Ru2NiSi6 (I4/mmm)

Ru2NiSi6 was modelled from Co2NiSi6 (I4/mmm; itself made from CoSi2 by substitution) by replacing Co by Ru.

Our DFT code relaxed the cell in PBEsol, with our DFT code's soft PAW datasets, plane waves to 420 eV, Gaussian smearing of 0.1 eV. A copy was also relaxed with the machine-learned potential PET-OMat-S, r2SCAN (our DFT code) and PBE (VASP).

Computing times, on virtual CPUs of a shared Intel Xeon (Granite Rapids) server
Method | k-points | One run
PBEsol (our DFT code) | 8×8×8 | 64 s on 1 CPU
PBE (VASP) | 8×8×8 | not given
r2SCAN (our DFT code) | 8×8×8 | 35 s on 1 CPU
PET-OMat-S | n/a | under 1 s on 1 CPU
One run is the wall time to compute the 9-atom cell from scratch, at fixed geometry with those k-points, plus any analysis of its bands, orbitals and charges, which differs between methods.

A machine-learned potential finds that this structure, once disturbed, distorts and gains at least 72 meV per atom. The density of states is a broadened average over interpolated bands, and can be 20% or more from the value at the Fermi level itself. The properties listed below are for a state with no moment on Ni.

Property | PBEsol | PET-OMat-S | r2SCAN | PBE
Formation energy (eV/atom) | −0.389 | −0.328 | −0.317 | −0.311
Volume per atom (Å³) | 14.17 | 14.64 | 14.20 | 14.56
Bulk modulus (GPa) | 176 | 164 | n/a | n/a
Density of states at E_F (states/eV per atom) | 0.44 | n/a | 0.44 | 0.45
Shear modulus (GPa) | 38 | 30 | n/a | n/a
Highest phonon at Γ (cm⁻¹) | 387 | 335 | n/a | n/a

It has no band gap in PBEsol, and the states at the Fermi level are mainly Si p and Ru d.

At 0 K, PBEsol finds no imaginary vibration at the zone centre, though PET-OMat-S finds it unstable, with imaginary vibration in a supercell of 36 atoms (down to 111i cm⁻¹).

The crystal is tetragonal, I4/mmm (No. 139), with a = 3.805 Å, c = 17.613 Å. Its sites are Si 8g (0, 1/2, 0.0766), 4d (0, 1/2, 1/4); Ru 4e (0, 0, 0.3384); Ni 2a (0, 0, 0).